Trigonal Cd3ZnTeS3 from first principles

This crystal was built from Cd3ZnSe4 (P-43m) by replacing Se by Te, then replacing 75% of the Te by S in an ordered pattern.

We optimised the atoms and lattice with plane-wave PBEsol in VASP, keeping the symmetry. We then ran the hybrid HSE06@PBE (GPAW) on the result. For comparison we relaxed it with the machine-learned potential PET-MAD-S 1.6+D3(BJ).

Computing times, on virtual CPUs of a shared Intel Xeon server
Method | k-points | One run
PBEsol (VASP) | 4×4×4 | not given
r2SCAN (GPAW) | 4×4×4 | 3.4 min on 2 CPUs
HSE06@PBE (GPAW) | 2×2×2 | 45 s on 2 CPUs
PET-MAD-S 1.6+D3(BJ) | n/a | under 1 s on 1 CPU
One run is the wall time to compute the 8-atom cell from scratch, at fixed geometry with those k-points, plus any analysis of its bands, orbitals and charges, which differs between methods.

Spin-orbit coupling is left out of the properties listed below, though the crystal holds Te. The formation energy's elemental references include the S8 molecule.

The crystal is trigonal (R3m). Its primitive cell in extended XYZ format, in Å:
8
Lattice="-5.8811 -0.0283 -0.0283 -0.0283 -0.0283 -5.8811 -0.0283 -5.8811 -0.0283" pbc="T T T"
Zn -0.1 -0.1 -0.1
S -1.429 -1.429 -4.506
S -1.429 -4.506 -1.429
S -4.506 -1.429 -1.429
Te -4.539 -4.539 -4.539
Cd -0.086 -2.862 -2.862
Cd -2.862 -2.862 -0.086
Cd -2.862 -0.086 -2.862

Property | Method and value
Band gap (eV) | PBEsol gives 0.72, HSE06@PBE gives 1.68
Formation energy (eV/atom) | PBEsol gives −0.554, PET-MAD-S 1.6+D3(BJ) gives −0.776
Volume per atom (Å³) | PBEsol gives 25.43, PET-MAD-S 1.6+D3(BJ) gives 25.56
Bulk modulus (GPa) | PBEsol gives 58, PET-MAD-S 1.6+D3(BJ) gives 58
Harmonic-mean electron mass (m_e) | PBEsol gives 0.097
Harmonic-mean hole mass (m_e) | PBEsol gives 0.24

In PBEsol the gap is direct; the valence edge is mainly S p and Te p; the conduction edge is mainly Cd s and S s.

At 0 K, PBEsol finds no imaginary vibration at the zone centre. Its PBEsol energy of mixing from Cd3ZnTe4 and Cd3ZnS4 in the P-43m structure is +34 meV/atom.